Relaxed structures: NpS

One point defect at a time was put into NpS: S vacancy; Np vacancy; S interstitial. The perfect cell has 32 atoms. In each cell the atoms and the lattice relaxed.

A neutral S vacancy in NpS (Fm-3m), 32-atom cell, spin-polarized, relaxed in PBEsol:
{"group": "Im-3m", "cell": {"a": 10.794}, "sites": [["Np", "8c", 0.25, 0.25, 0.25], ["Np", "12d", 0, 0.25, 0.5], ["Np", "12e", 0, 0, 0.2428], ["S", "6b", 0, 0, 0.5], ["S", "24h", 0, 0.2504, 0.2504]]}

A neutral Np vacancy in NpS (Fm-3m), 32-atom cell, spin-polarized, relaxed in PBEsol:
{"group": "Im-3m", "cell": {"a": 10.842}, "sites": [["Np", "6b", 0, 0, 0.5], ["Np", "24h", 0, 0.2495, 0.2495], ["S", "8c", 0.25, 0.25, 0.25], ["S", "12d", 0, 0.25, 0.5], ["S", "12e", 0, 0, 0.2486]]}

A neutral S interstitial in NpS (Fm-3m), 32-atom cell, spin-polarized, relaxed in PBEsol:
{"group": "I-43m", "cell": {"a": 10.979}, "sites": [["Np", "8c", 0.1302, 0.1302, 0.1302], ["Np", "24g", 0.1214, 0.3749, 0.3749], ["S", "2a", 0, 0, 0], ["S", "8c", 0.1389, 0.1389, 0.8611], ["S", "24g", 0.1247, 0.1247, 0.3752]]}

A neutral S interstitial in NpS (Fm-3m), 32-atom cell, spin-polarized, relaxed in r2SCAN:
{"group": "I-43m", "cell": {"a": 11.499}, "sites": [["Np", "8c", 0.1313, 0.1313, 0.1313], ["Np", "24g", 0.118, 0.3751, 0.3751], ["S", "2a", 0, 0, 0], ["S", "8c", 0.1444, 0.1444, 0.8556], ["S", "24g", 0.1248, 0.1248, 0.3732]]}
